Relaxed structures from a DFT study of Se on O's site in SnO2 (P42/mnm)

They can include metastable forms and reference structures, such as a clean host or a free molecule. Learned potentials proposed many of the starting structures, and made any amorphous part.

A periodic cell (O95SeSn48, charge +5, atomic moments summing to 0.8 μB), relaxed in r2SCAN:
144
Lattice="-9.5187 -9.5187 0 9.5187 -9.5187 0 0 -9.5187 9.6027" pbc="T T T"
O 1.48 -12.89 -0.001
O -3.288 -12.828 0.01
O 6.207 -12.809 0.031
O -6.188 -11.091 0.006
O -1.399 -11.049 0.003
O 3.323 -11.041 0.016
Sn -4.704 -9.751 0.034
Sn 0.027 -9.564 0.014
Sn 4.761 -9.546 0.001
O 1.435 -8.081 0.01
O -1.459 -6.247 0.048
O 3.313 -6.237 0.006
Sn 0.002 -4.766 0.005
Sn -0.137 -0.185 0.004
Sn -0.028 -14.255 0.05
Sn 4.724 -14.106 0.095
O -0.857 -18.088 1.535
O 0.995 -15.313 1.524
O -8.509 -10.342 1.544
O -5.724 -8.656 1.52
Sn -2.379 -16.669 1.584
O -3.798 -15.205 1.574
O -5.698 -13.386 1.592
O -0.903 -13.416 1.649
Sn -7.152 -11.939 1.607
Sn -2.334 -11.933 1.61
Sn 2.358 -11.892 1.623
Sn 7.137 -11.921 1.644
O 5.699 -10.451 1.61
O -3.759 -10.428 1.646
O 0.929 -10.438 1.624
O -1.004 -8.631 1.564
O 3.823 -8.625 1.594
Sn 2.384 -7.162 1.595
Sn -2.425 -7.136 1.622
O -3.857 -5.661 1.607
O 0.946 -5.694 1.586
O -0.95 -3.877 1.6
Sn 2.578 -16.569 1.73
O 3.779 -13.376 1.695
O -1.396 -20.484 3.176
Sn 0.02 -18.986 3.192
O -3.331 -17.579 3.198
O 1.496 -17.544 3.194
O -6.157 -15.77 3.183
O -1.419 -15.799 3.189
Sn 0.025 -14.35 3.225
Sn -4.732 -14.293 3.156
O 1.437 -12.864 3.194
O -8.108 -12.808 3.189
O -3.299 -12.83 3.184
O 6.225 -12.805 3.231
O -6.221 -10.982 3.178
O -1.411 -10.997 3.197
O 3.298 -10.991 3.227
Sn -4.773 -9.543 3.227
Sn -0.008 -9.494 3.196
Sn 4.736 -9.526 3.189
O 1.46 -8.052 3.234
O -3.366 -8.046 3.192
O -1.443 -6.261 3.209
Sn 0.018 -4.809 3.173
O 3.399 -15.735 3.312
Sn 4.815 -14.26 3.271
O -5.734 -13.358 4.716
O 8.596 -13.382 4.741
Sn -2.32 -21.413 4.794
Sn 2.354 -21.409 4.78
O -3.75 -19.937 4.758
O 0.943 -19.932 4.771
O -0.986 -18.141 4.83
O 3.827 -18.149 4.82
Sn -2.422 -16.659 4.782
Sn -7.051 -16.632 4.779
O -8.528 -15.214 4.816
O -3.828 -15.172 4.804
O 0.955 -15.221 4.822
O 5.731 -15.194 4.846
O -0.936 -13.403 4.797
O 3.83 -13.369 4.83
Sn -2.358 -11.916 4.762
Sn 2.351 -11.948 4.791
O -3.812 -10.457 4.802
O 0.949 -10.425 4.811
O -0.95 -8.634 4.813
Sn -2.387 -7.161 4.811
O -5.698 -18.168 4.877
Sn 2.397 -16.683 4.868
Sn -0.039 -23.771 6.319
Sn -4.791 -14.107 6.308
O 1.465 -22.389 6.402
O -1.392 -20.551 6.406
O 3.324 -20.555 6.389
Sn -4.722 -19.268 6.362
Sn 0.032 -19.077 6.39
Sn 4.768 -19.07 6.412
O 1.438 -17.596 6.429
O 6.241 -17.616 6.418
O -6.067 -15.763 6.431
O -1.451 -15.774 6.358
O 3.319 -15.753 6.44
O 8.122 -15.782 6.41
Sn 0.003 -14.287 6.401
Sn 4.766 -14.28 6.421
O -3.303 -12.81 6.367
O 1.392 -12.797 6.417
O 6.234 -12.813 6.39
O -1.467 -11.056 6.424
O 3.302 -11.076 6.396
Sn -0.084 -9.64 6.371
O 1.303 -7.982 6.426
O -3.545 -17.462 6.595
O 0.908 -24.837 7.967
O -0.866 -22.945 7.993
O 3.829 -22.893 8.005
Sn -2.322 -21.488 8.002
Sn 2.373 -21.419 8.001
O -3.749 -20.013 7.996
O 0.938 -19.986 8.005
O 5.689 -20.001 8.009
O -5.819 -18.449 8.014
O -0.933 -18.214 8.005
O 3.831 -18.157 8.009
O 8.648 -18.111 8.021
Se -8.031 -16.927 8.045
Sn -2.136 -16.654 8.006
Sn 2.388 -16.68 8.026
Sn -5.116 -16.64 7.997
Sn 7.112 -16.649 8.001
O 0.878 -15.247 8.008
O 5.716 -15.18 8.01
O -3.803 -15.134 8.016
O -0.996 -13.435 8.003
O 3.823 -13.38 8.009
Sn -2.427 -11.965 7.995
Sn 2.368 -11.952 8.005
O 0.992 -10.352 8.02
O -3.548 -17.462 9.423
O -1.393 -25.291 9.584
O 6.247 -17.618 9.595
O -6.103 -15.791 9.586
Sn 4.757 -14.288 9.599
O 1.383 -12.782 9.599
O -1.497 -11.086 9.593

A periodic cell (O47SeSn24, charge +4), relaxed in r2SCAN:
72
Lattice="9.5187 0 0 0 9.5187 0 0 0 9.6027" pbc="T T T"
Sn 0.13 7.764 0.001
O 8.726 1.103 1.472
O 8.761 5.973 1.457
O 3.795 0.997 1.579
Sn 7.102 2.457 1.602
O 0.903 3.832 1.602
O 5.589 3.784 1.605
O 3.91 5.662 1.595
Sn 6.973 7.155 1.621
O 5.567 8.61 1.608
Sn 2.476 2.523 1.714
Sn 2.626 7.176 1.683
O 1.006 8.472 1.683
O 1.466 1.461 3.146
O 8.05 3.455 3.147
O 8.022 8.171 3.118
Sn 4.79 0.099 3.223
O 6.341 1.452 3.189
Sn 4.812 4.771 3.24
Sn 0.03 4.875 3.2
O 1.587 6.187 3.182
O 6.292 6.188 3.233
Sn 0.042 9.498 3.201
O 3.293 3.399 3.282
O 3.37 8.144 3.267
O 3.862 1.038 4.798
O 8.697 0.991 4.798
Sn 2.315 2.403 4.796
Sn 7.247 2.445 4.797
O 0.858 3.844 4.796
O 5.718 3.801 4.796
O 3.932 5.755 4.795
O 8.688 5.854 4.797
Sn 2.422 7.148 4.797
Sn 7.183 7.25 4.795
O 0.925 8.569 4.799
O 5.725 8.67 4.796
O 3.294 3.402 6.309
O 3.367 8.146 6.328
Sn 4.791 0.097 6.371
O 6.344 1.448 6.406
O 1.463 1.464 6.447
O 8.051 3.453 6.447
Sn 4.812 4.774 6.351
Sn 0.03 4.872 6.395
O 1.589 6.183 6.41
O 6.292 6.189 6.357
Sn 0.042 9.499 6.396
O 8.02 8.172 6.472
Sn 2.479 2.525 7.876
Sn 2.622 7.174 7.91
O 0.998 8.464 7.913
O 3.798 0.999 8.014
Sn 7.103 2.457 7.993
O 0.907 3.831 7.992
O 5.589 3.784 7.986
O 3.912 5.664 7.997
Sn 6.976 7.152 7.97
O 5.567 8.607 7.986
O 8.73 1.108 8.124
O 8.757 5.965 8.131
Sn 4.764 0.075 9.597
Se 0.213 0.935 9.6
O 6.249 1.48 9.598
O 3.174 3.315 9.597
O 7.998 3.4 9.599
Sn 0.024 4.678 9.596
Sn 4.769 4.721 9.597
O 6.212 6.153 9.597
O 1.516 6.279 9.599
O 3.307 8.123 9.598
O 7.759 8.202 9.597

A periodic cell (O95SeSn48, charge +6), relaxed in r2SCAN:
144
Lattice="-9.5187 -9.5187 0 9.5187 -9.5187 0 0 -9.5187 9.6027" pbc="T T T"
O -1.448 -15.689 0
Sn -4.713 -14.285 0
Sn 0.008 -14.231 0
O -3.296 -12.811 0
O 1.465 -12.83 0
O 3.351 -11.056 0
O -1.467 -10.961 0
O -6.44 -10.76 -0.001
Se -7.834 -9.658 0
Sn 0.013 -9.51 0
Sn 4.609 -9.519 0
Sn -4.622 -9.417 0
Sn 7.685 -9.435 0.001
O 1.508 -8.069 0
O -3.303 -7.965 0
O 6.265 -8.011 0
O -6.304 -6.302 0
O -1.442 -6.214 0
O 3.376 -6.23 0
Sn -4.779 -4.785 0
Sn 0.03 -4.822 0
O -3.342 -3.342 0
O 1.51 -3.332 0
O -1.294 -1.759 0
O -8.498 -10.434 1.393
O 5.959 -10.305 1.445
O -5.838 -8.626 1.524
O -0.933 -18.05 1.55
O 0.907 -15.251 1.585
O -3.827 -15.152 1.619
O -0.924 -13.376 1.615
O 3.779 -13.431 1.601
O -5.62 -13.34 1.583
Sn 7.149 -12.073 1.626
Sn -2.372 -11.893 1.599
Sn 2.37 -11.91 1.602
O -3.902 -10.448 1.58
O 0.949 -10.436 1.594
O -0.926 -8.591 1.591
O 3.874 -8.602 1.62
Sn -2.353 -7.116 1.607
Sn 2.412 -7.126 1.592
O -3.867 -5.692 1.608
O 0.997 -5.648 1.609
O -0.887 -3.909 1.608
Sn -2.332 -16.45 1.688
Sn -7.156 -12.122 1.702
Sn 2.487 -16.481 1.76
O -1.39 -20.501 3.125
O 3.4 -10.985 3.148
Sn -0.051 -18.964 3.214
O 1.464 -17.586 3.157
O -3.269 -17.541 3.181
O -6.176 -15.729 3.184
Sn -4.738 -14.253 3.236
Sn 0.02 -14.239 3.227
Sn 4.776 -14.237 3.223
O -3.299 -12.785 3.206
O 1.466 -12.798 3.208
O 6.194 -12.773 3.23
O -6.261 -10.977 3.154
O -1.437 -10.961 3.184
Sn -4.784 -9.536 3.202
Sn 0.008 -9.511 3.183
Sn 4.838 -9.503 3.195
O -3.36 -8.058 3.158
O 1.458 -8.059 3.165
O -1.457 -6.229 3.201
Sn 0.008 -4.817 3.227
O -1.402 -15.708 3.285
O 3.364 -15.718 3.331
O -8.12 -12.814 3.276
Sn 2.384 -7.171 4.736
Sn -2.328 -21.385 4.814
Sn 2.403 -21.356 4.837
O -3.791 -19.936 4.797
O 0.941 -19.906 4.771
O 3.826 -18.152 4.809
O -0.948 -18.107 4.819
Sn -2.413 -16.668 4.84
O -8.567 -15.22 4.816
O -3.805 -15.17 4.81
O 0.952 -15.22 4.786
O 5.713 -15.17 4.793
O -5.682 -13.31 4.794
O -0.917 -13.344 4.822
O 3.837 -13.31 4.809
O 8.601 -13.344 4.781
Sn -2.328 -11.866 4.789
Sn 2.403 -11.838 4.766
O -3.791 -10.417 4.806
O 0.942 -10.388 4.832
O -0.947 -8.589 4.785
O 3.827 -8.633 4.794
Sn -2.412 -7.149 4.763
Sn 2.384 -16.69 4.867
O -6.155 -15.717 6.272
O 8.116 -15.708 6.317
O 1.399 -12.814 6.327
Sn 0.02 -23.757 6.376
O 1.466 -22.316 6.394
O -1.437 -20.479 6.419
Sn -4.784 -19.056 6.401
Sn 0.008 -19.029 6.419
Sn 4.837 -19.022 6.408
O -3.361 -17.576 6.445
O 1.458 -17.578 6.438
O 6.248 -17.539 6.421
O -1.457 -15.748 6.402
O 3.342 -15.729 6.419
Sn 0.008 -14.336 6.376
Sn 4.781 -14.253 6.367
Sn -4.742 -14.237 6.38
O -3.325 -12.773 6.373
O 6.219 -12.785 6.396
O 3.257 -10.977 6.449
Sn -0.051 -9.446 6.389
O 1.465 -8.068 6.446
O 3.399 -20.504 6.455
O -1.39 -10.983 6.477
Sn -7.032 -16.48 7.843
Sn 7.186 -16.45 7.914
Sn 2.363 -12.122 7.901
O 0.907 -24.769 8.017
O -0.924 -22.894 7.988
O 3.779 -22.949 8.002
Sn -2.372 -21.412 8.003
Sn 2.37 -21.428 8.001
O -3.902 -19.966 8.023
O 0.949 -19.954 8.009
O -0.926 -18.11 8.012
O 3.874 -18.121 7.982
Sn -2.353 -16.635 7.996
Sn 2.412 -16.645 8.011
O -3.867 -15.211 7.994
O 0.997 -15.167 7.993
O 5.692 -15.151 7.983
O -0.887 -13.428 7.995
O 3.898 -13.339 8.02
Sn -2.37 -12.073 7.977
O -5.84 -18.145 8.079
O 8.583 -18.051 8.052
O 5.957 -19.824 8.157
O 1.019 -10.433 8.209

A periodic cell (O47SeSn24, charge +5, atomic moments summing to 0.8 μB), relaxed in r2SCAN:
72
Lattice="9.5187 0 0 0 9.5187 0 0 0 9.6027" pbc="T T T"
Sn 4.757 0.065 0
Se 0.156 0.949 0.003
O 6.236 1.467 0
O 3.148 3.307 0
O 8.009 3.339 0.001
Sn 0.046 4.591 0
Sn 4.734 4.743 0
O 6.205 6.149 0
O 1.567 6.196 0
Sn 0.064 7.527 0
O 3.313 8.114 0
O 7.766 8.211 0
O 8.694 1.055 1.436
O 8.763 5.942 1.428
O 3.804 0.99 1.586
Sn 7.055 2.452 1.609
O 0.905 3.773 1.617
O 5.552 3.778 1.602
O 3.902 5.672 1.616
Sn 6.95 7.157 1.628
O 0.951 8.513 1.554
O 5.551 8.601 1.616
Sn 2.528 2.529 1.748
Sn 2.611 7.187 1.677
O 1.467 1.436 3.128
O 8.054 3.425 3.132
O 8.032 8.148 3.116
Sn 4.782 0.081 3.234
O 6.335 1.434 3.199
Sn 0.028 4.849 3.205
O 1.54 6.218 3.164
O 6.304 6.172 3.235
Sn 0.048 9.473 3.2
O 3.29 3.407 3.323
Sn 4.812 4.776 3.254
O 3.318 8.165 3.265
O 3.858 1.027 4.802
O 8.706 0.977 4.801
Sn 2.292 2.364 4.801
Sn 7.249 2.431 4.802
O 0.858 3.829 4.801
O 5.734 3.808 4.802
O 3.927 5.768 4.801
O 8.679 5.823 4.802
Sn 2.409 7.133 4.801
Sn 7.187 7.233 4.801
O 0.913 8.55 4.803
O 5.712 8.638 4.801
O 3.29 3.407 6.279
Sn 4.812 4.776 6.348
O 3.317 8.165 6.338
Sn 4.783 0.079 6.369
O 6.34 1.43 6.406
Sn 0.029 4.848 6.398
O 1.543 6.215 6.438
O 6.304 6.173 6.367
Sn 0.047 9.475 6.405
O 1.464 1.439 6.474
O 8.055 3.424 6.472
O 8.031 8.149 6.487
Sn 2.529 2.528 7.854
Sn 2.611 7.186 7.926
O 3.807 0.991 8.016
Sn 7.056 2.452 7.995
O 0.906 3.771 7.987
O 5.552 3.778 8
O 3.903 5.673 7.986
Sn 6.951 7.156 7.976
O 0.95 8.51 8.047
O 5.55 8.598 7.987
O 8.698 1.058 8.168
O 8.763 5.939 8.173

A periodic cell (O47SeSn24, charge +6), relaxed in HSE06:
72
Lattice="9.5187 0 0 0 9.5187 0 0 0 9.6027" pbc="T T T"
Sn 4.764 0.139 -0.001
Sn 7.81 0.133 -0.001
O 6.324 1.501 -0.001
O 3.271 3.197 0
O 8.062 3.334 -0.001
Sn 0.03 4.749 -0.001
Sn 4.78 4.734 -0.001
O 1.53 6.193 -0.001
O 6.172 6.2 -0.001
O 8.167 7.784 -0.001
O 1.022 8.604 1.375
O 5.862 8.736 1.47
O 3.736 0.912 1.56
O 8.578 1.012 1.583
O 0.969 3.83 1.592
O 5.638 3.869 1.617
O 3.845 5.619 1.586
O 8.618 5.596 1.614
Sn 7.138 6.981 1.629
Sn 7.175 2.608 1.694
Sn 2.375 6.924 1.696
Sn 2.518 2.573 1.756
O 1.467 1.458 3.122
O 3.336 8.055 3.108
O 8.14 8.069 3.113
Sn 4.807 0.004 3.197
Sn 9.469 0.084 3.212
O 6.186 1.52 3.153
Sn 0.02 4.754 3.249
O 6.203 6.293 3.236
O 3.382 3.334 3.321
O 8.102 3.322 3.278
Sn 4.792 4.825 3.261
O 1.407 6.266 3.268
O 3.814 0.854 4.801
O 8.548 0.941 4.8
Sn 2.366 2.312 4.801
Sn 7.076 2.376 4.801
O 0.961 3.81 4.8
O 5.736 3.909 4.801
O 8.608 5.713 4.801
O 3.835 5.769 4.801
Sn 7.232 7.213 4.801
Sn 2.415 7.256 4.801
O 0.951 8.709 4.801
O 5.758 8.65 4.801
O 3.382 3.333 6.28
O 8.103 3.321 6.323
Sn 4.792 4.825 6.34
O 1.409 6.264 6.333
Sn 4.807 0.004 6.405
Sn 9.468 0.085 6.389
O 6.189 1.518 6.448
Sn 0.02 4.753 6.353
O 6.203 6.293 6.366
O 1.466 1.459 6.481
O 3.337 8.055 6.493
O 8.14 8.07 6.489
Sn 2.518 2.572 7.846
Sn 7.176 2.608 7.907
Sn 2.375 6.923 7.905
O 3.74 0.913 8.04
O 8.58 1.013 8.019
O 0.969 3.829 8.01
O 5.638 3.868 7.984
O 3.844 5.617 8.015
O 8.62 5.597 7.987
Sn 7.139 6.981 7.972
O 5.865 8.736 8.133
O 1.02 8.6 8.226
O 3.079 8.295 9.601
Se 1.663 9.355 9.6

A periodic cell (O47SeSn24, charge +5, net moment 1 μB), relaxed in HSE06:
72
Lattice="9.5187 0 0 0 9.5187 0 0 0 9.6027" pbc="T T T"
O 8.092 3.265 0.043
O 1.366 6.237 0.01
O 6.173 6.265 0.05
O 3.316 7.912 0.034
O 8.05 7.886 0.008
Sn 9.351 9.321 0.032
Sn 9.457 4.814 0.072
Sn 4.69 4.955 0.102
Sn 4.771 9.297 0.051
O 3.753 0.871 1.543
O 8.532 0.926 1.523
O 0.982 3.76 1.532
Sn 7.057 2.411 1.615
O 5.661 3.902 1.6
Sn 2.309 7.15 1.644
O 0.974 8.75 1.57
Sn 2.561 2.491 1.733
O 3.721 5.65 1.693
O 8.55 5.606 1.662
Sn 7.139 7.114 1.669
O 5.731 8.639 1.659
Sn 4.693 0.007 3.227
Sn 9.5 0.108 3.203
O 1.475 1.55 3.232
O 6.105 1.515 3.205
O 8.074 3.223 3.208
Sn 0.012 4.671 3.207
Sn 4.798 4.807 3.24
O 1.359 6.235 3.2
O 6.185 6.275 3.23
O 3.26 8.069 3.217
O 8.125 8.076 3.187
O 3.421 3.291 3.31
O 8.543 5.637 4.747
Sn 7.056 2.399 4.806
O 0.982 3.851 4.849
O 3.746 5.69 4.769
Sn 2.295 7.143 4.788
Sn 7.179 7.164 4.771
O 5.746 8.644 4.783
O 0.93 8.691 4.808
O 3.783 0.865 4.903
O 8.474 0.888 4.852
Sn 2.449 2.411 4.862
O 5.704 3.921 4.854
Sn 9.444 4.822 6.325
Sn 4.707 4.954 6.347
O 8.089 3.255 6.38
O 1.361 6.245 6.429
O 6.188 6.279 6.375
O 3.291 7.935 6.406
O 8.082 7.947 6.442
Sn 4.767 9.297 6.389
Sn 9.42 9.404 6.379
O 1.251 1.571 6.463
O 3.445 3.275 6.473
O 5.967 1.595 6.616
O 3.701 0.61 8.034
O 8.605 0.876 8.043
Se 1.483 2.159 8.045
Sn 4.394 2.411 8.03
Sn 7.324 2.423 8.017
O 0.825 3.716 7.983
O 5.691 3.919 8.039
O 8.545 5.555 8.008
O 3.78 5.662 8.025
Sn 7.109 7.034 8.007
Sn 2.319 7.124 8.018
O 5.743 8.551 8.021
O 0.958 8.706 8.042
O 5.97 1.593 9.444
O 3.397 3.247 9.601

A periodic cell (O47SeSn24, charge +4), relaxed in HSE06:
72
Lattice="9.5187 0 0 0 9.5187 0 0 0 9.6027" pbc="T T T"
O 8.042 3.271 0.002
O 1.402 6.201 0.013
O 6.246 6.233 0.029
O 8.054 7.94 0.023
O 3.309 7.956 0.023
Sn 4.814 9.318 0.047
O 3.414 3.344 0.139
Sn 9.457 4.78 0.056
Sn 4.736 4.968 0.118
O 3.745 0.882 1.541
O 8.569 0.956 1.526
O 0.95 3.73 1.544
Sn 7.06 2.403 1.607
O 5.691 3.92 1.62
Sn 2.312 7.157 1.631
O 0.96 8.738 1.553
O 8.578 5.615 1.651
O 3.784 5.72 1.699
Sn 7.164 7.116 1.658
O 5.71 8.598 1.669
Sn 2.543 2.492 1.776
Sn 4.685 0.008 3.224
Sn 9.503 0.09 3.192
O 1.474 1.522 3.244
O 6.112 1.494 3.199
O 8.067 3.228 3.206
Sn 0.008 4.672 3.211
Sn 4.805 4.811 3.242
O 1.388 6.21 3.199
O 6.229 6.254 3.22
O 3.23 8.097 3.212
O 8.126 8.078 3.185
O 3.388 3.33 3.334
O 8.499 0.902 4.825
Sn 7.059 2.387 4.81
O 0.944 3.812 4.85
O 5.731 3.935 4.837
O 8.573 5.639 4.762
O 3.81 5.757 4.765
Sn 2.304 7.147 4.793
Sn 7.191 7.148 4.768
O 5.722 8.598 4.765
O 0.921 8.674 4.803
O 3.773 0.866 4.896
Sn 2.415 2.393 4.872
O 3.444 3.36 6.348
Sn 4.75 4.963 6.335
O 8.046 3.262 6.415
Sn 9.451 4.782 6.351
O 1.398 6.207 6.423
O 6.256 6.239 6.395
O 3.288 7.971 6.411
O 8.08 7.968 6.408
Sn 4.804 9.323 6.382
Sn 9.419 9.431 6.375
O 1.24 1.548 6.498
O 5.997 1.549 6.511
O 3.791 0.601 8.03
O 8.468 0.792 8.002
Sn 7.201 2.356 8.01
Sn 4.047 2.512 8.034
O 0.821 3.739 8.017
O 5.577 3.815 8.04
O 8.59 5.609 8.009
O 3.814 5.666 8.027
Sn 2.33 7.118 8.017
Sn 7.165 7.072 8.005
O 5.751 8.518 8.014
O 0.934 8.672 8.027
Se 1.458 2.121 8.135
O 6.005 1.545 9.53
Sn 9.365 9.388 9.601

A periodic cell (O47SeSn24, charge +3, net moment 1 μB), relaxed in HSE06:
72
Lattice="9.5187 0 0 0 9.5187 0 0 0 9.6027" pbc="T T T"
O 8.084 3.263 0.001
Sn 0.035 4.764 0
O 1.456 6.256 0.006
O 8.047 7.898 0.003
O 3.397 7.953 0.001
Sn 4.758 9.469 -0.001
Se 1.261 0.126 0.087
O 3.851 0.923 1.568
O 0.948 3.804 1.587
O 5.623 3.868 1.575
O 3.808 5.604 1.615
O 8.583 5.617 1.594
Sn 7.103 7.031 1.631
Sn 2.446 7.077 1.623
O 5.777 8.64 1.581
Sn 2.474 2.458 1.693
Sn 7.111 2.571 1.694
O 1.118 8.726 1.661
O 8.47 1.029 1.797
O 8.127 8.038 3.146
Sn 4.802 0.008 3.205
Sn 9.505 0.032 3.249
O 1.457 1.485 3.179
O 6.153 1.559 3.204
O 3.355 3.301 3.25
Sn 0.033 4.785 3.217
Sn 4.768 4.787 3.239
O 6.208 6.237 3.236
O 1.447 6.275 3.193
O 3.39 8.03 3.183
O 8.061 3.379 3.258
O 3.818 0.881 4.8
O 8.584 0.934 4.821
Sn 2.381 2.352 4.792
Sn 7.121 2.397 4.806
O 0.962 3.849 4.796
O 5.705 3.889 4.802
O 3.813 5.7 4.789
O 8.641 5.728 4.799
Sn 2.411 7.188 4.797
Sn 7.206 7.183 4.799
O 0.967 8.655 4.797
O 5.777 8.66 4.798
O 3.372 3.324 6.312
O 8.057 3.389 6.347
Sn 0.017 0.015 6.385
Sn 4.799 0.006 6.395
O 1.48 1.498 6.438
O 6.153 1.555 6.407
Sn 0.038 4.783 6.379
Sn 4.768 4.817 6.356
O 6.21 6.244 6.366
O 1.463 6.25 6.39
O 3.392 8.029 6.409
O 8.114 8.044 6.449
O 8.499 1.052 7.822
Sn 2.52 2.503 7.876
Sn 7.112 2.574 7.911
O 1.061 8.668 7.926
O 3.835 0.928 8.038
O 0.955 3.798 8.016
O 5.613 3.865 8.015
O 3.788 5.615 7.983
O 8.593 5.618 8.004
Sn 7.115 7.038 7.967
Sn 2.412 7.106 7.973
O 5.776 8.645 8.021
Sn 8.254 0.288 9.6
O 6.441 1.327 9.601
O 3.256 3.231 9.597
Sn 4.71 4.793 9.595
O 6.17 6.199 9.595

A periodic cell (O47SeSn24, charge +2), relaxed in HSE06:
72
Lattice="9.5187 0 0 0 9.5187 0 0 0 9.6027" pbc="T T T"
Sn 4.951 0.09 0
Se 1.925 0.684 0
O 6.406 1.425 0
O 3.258 3.357 0
O 8.05 3.352 0
Sn 0.029 4.742 0
Sn 4.744 4.782 0
O 6.25 6.107 0
O 1.557 6.231 0
O 7.809 8 0
O 2.942 8.699 0.001
Sn 9.162 9.332 0
O 8.637 0.956 1.591
O 4.093 1.086 1.631
Sn 7.158 2.431 1.623
O 0.949 3.781 1.583
O 5.612 3.812 1.609
O 8.665 5.693 1.598
O 3.854 5.774 1.59
Sn 7.088 7.038 1.639
O 0.709 8.391 1.643
O 5.588 8.492 1.574
Sn 2.554 2.489 1.722
Sn 2.278 7.099 1.684
O 1.546 1.41 3.175
O 6.308 1.409 3.204
O 8.049 3.334 3.203
Sn 0.01 4.731 3.216
Sn 4.777 4.795 3.225
O 6.26 6.162 3.232
O 3.222 8.134 3.165
O 7.979 8.101 3.181
Sn 4.8 9.51 3.207
Sn 9.511 9.514 3.202
O 3.298 3.393 3.298
O 1.505 6.129 3.257
O 3.892 0.94 4.801
O 8.664 0.962 4.801
Sn 2.356 2.317 4.801
Sn 7.147 2.376 4.801
O 0.88 3.753 4.801
O 5.679 3.825 4.801
O 8.637 5.7 4.801
O 3.906 5.781 4.801
Sn 2.396 7.168 4.801
Sn 7.18 7.154 4.801
O 5.635 8.531 4.801
O 0.881 8.559 4.801
O 3.298 3.394 6.304
O 1.505 6.129 6.346
O 1.546 1.409 6.428
O 6.307 1.409 6.399
O 8.049 3.334 6.399
Sn 0.01 4.731 6.387
Sn 4.777 4.795 6.377
O 6.26 6.162 6.37
O 3.222 8.133 6.437
O 7.979 8.101 6.421
Sn 4.801 9.509 6.395
Sn 9.512 9.513 6.4
Sn 2.555 2.49 7.88
Sn 2.278 7.099 7.918
O 8.637 0.956 8.01
O 4.092 1.085 7.97
Sn 7.158 2.431 7.979
O 0.949 3.781 8.02
O 5.611 3.812 7.993
O 8.665 5.693 8.005
O 3.853 5.773 8.012
Sn 7.089 7.038 7.963
O 0.708 8.39 7.96
O 5.588 8.492 8.029

A periodic cell (O47SeSn24, charge +1, net moment 1 μB), relaxed in HSE06:
72
Lattice="9.5187 0 0 0 9.5187 0 0 0 9.6027" pbc="T T T"
Se 1.758 0.972 0.003
O 6.31 1.419 -0.001
O 8.069 3.31 0
O 3.304 3.395 0
Sn 0.007 4.761 0
Sn 4.764 4.785 0
O 6.217 6.148 0
O 1.497 6.189 0
O 7.863 7.937 0
O 3.196 8.209 -0.001
Sn 9.184 9.304 -0.001
O 8.576 0.906 1.599
O 3.999 1.032 1.62
Sn 7.139 2.399 1.612
O 0.945 3.835 1.601
O 5.649 3.823 1.614
O 3.858 5.719 1.614
O 8.608 5.675 1.603
Sn 2.351 7.131 1.617
Sn 7.082 7.053 1.644
O 0.76 8.438 1.619
O 5.649 8.533 1.602
Sn 2.535 2.552 1.725
O 1.508 1.446 3.181
O 6.264 1.438 3.213
O 8.073 3.31 3.195
Sn 0.009 4.76 3.212
Sn 4.791 4.794 3.227
O 1.496 6.176 3.222
O 6.247 6.189 3.245
O 3.256 8.118 3.181
O 8.022 8.079 3.184
Sn 0.009 9.513 3.196
Sn 4.785 9.517 3.207
O 3.328 3.377 3.316
O 3.864 0.934 4.801
O 8.645 0.938 4.801
Sn 2.344 2.321 4.802
Sn 7.165 2.381 4.801
O 0.903 3.796 4.801
O 5.711 3.843 4.802
O 8.623 5.7 4.802
O 3.893 5.758 4.801
Sn 2.393 7.158 4.801
Sn 7.182 7.171 4.801
O 0.906 8.582 4.802
O 5.663 8.564 4.8
O 3.325 3.379 6.287
O 1.51 1.443 6.424
O 6.267 1.436 6.388
O 8.074 3.31 6.408
Sn 0.012 4.757 6.392
Sn 4.79 4.795 6.375
O 1.497 6.175 6.381
O 6.247 6.189 6.358
O 3.256 8.118 6.422
O 8.02 8.081 6.418
Sn 0.009 9.512 6.406
Sn 4.788 9.515 6.393
Sn 2.541 2.547 7.878
O 8.579 0.908 8.004
O 4.006 1.035 7.978
Sn 7.139 2.399 7.989
O 0.946 3.83 8.005
O 5.648 3.822 7.988
O 3.858 5.72 7.988
O 8.609 5.674 7.998
Sn 2.35 7.131 7.985
Sn 7.083 7.052 7.958
O 0.758 8.436 7.984
O 5.649 8.532 8
Sn 4.84 0.009 9.601
